Hexagonal CaBi2TiO6 from first principles

This crystal was built from CaLa2HfO6 (P-6m2; itself made from YScO3 by substitution) by replacing La by Bi, then replacing Hf by Ti.

VASP relaxed the cell in HSE06, with PBE PAW potentials (O, Ca_sv, Ti_sv, Bi_d), a 520 eV cutoff, Gaussian smearing of 0.02 eV, 25% exact exchange screened at 0.2 1/Å, and energies, forces and stresses corrected to twice the k-points along each axis by r2SCAN's change. A copy was also relaxed with r2SCAN (VASP).

Computing times, on virtual CPUs of a shared Intel Xeon server
Method | k-points | One run
HSE06 (VASP) | 3×3×1 | 9.5 min on 1 CPU
r2SCAN (VASP) | 8×8×2 | 4.2 min on 1 CPU
Hartree-Fock (VASP) | 4×4×1 | 5.2 min on 4 CPUs
One run is the wall time to compute the 10-atom cell from scratch, at fixed geometry with those k-points, plus any analysis of its bands, orbitals and charges, which differs between methods. Semilocal runs correct the energies, forces and stresses of HSE06 (VASP) for a coarse k-mesh, and a single run's time leaves them out.

A machine-learned potential finds that this structure, once disturbed, distorts and gains at least 177 meV per atom. Spin-orbit coupling is left out of the properties listed below, though the crystal holds Bi. The HSE06 k-mesh is coarse, which can put its gap about 0.1 eV off.

Property | HSE06 | r2SCAN
Band gap (eV) | 1.43 | 0.48
Formation energy (eV/atom) | −1.915 | −2.072
Volume per atom (Å³) | 14.94 | 15.07
Harmonic-mean electron mass (m_e) | n/a | 0.989

In HSE06 the valence edge is mainly O p; the conduction edge is mainly Ti d. Hartree-Fock typically makes a semiconductor's gap 5.9 eV too wide. Hartree-Fock in the program VASP disagrees on the band gap, giving 8.32 eV. TASK in the program GPAW has no result, as it didn't converge within the allowed steps.

At 0 K, the machine-learned potential SevenNet-l3i5 finds it unstable, with imaginary vibration at the zone centre (down to 176i cm⁻¹).

{"space_group": "P-6m2 (No. 187)", "abc_angstrom": [3.733, 3.733, 12.384], "angles": [90, 90, 120], "sites": [["O", "2i", 0.6667, 0.3333, 0.3124], ["O", "1b", 0, 0, 0.5], ["O", "1a", 0, 0, 0], ["O", "2h", 0.3333, 0.6667, 0.1462], ["Ca", "1f", 0.6667, 0.3333, 0.5], ["Bi", "2g", 0, 0, 0.2562], ["Ti", "1c", 0.3333, 0.6667, 0]]}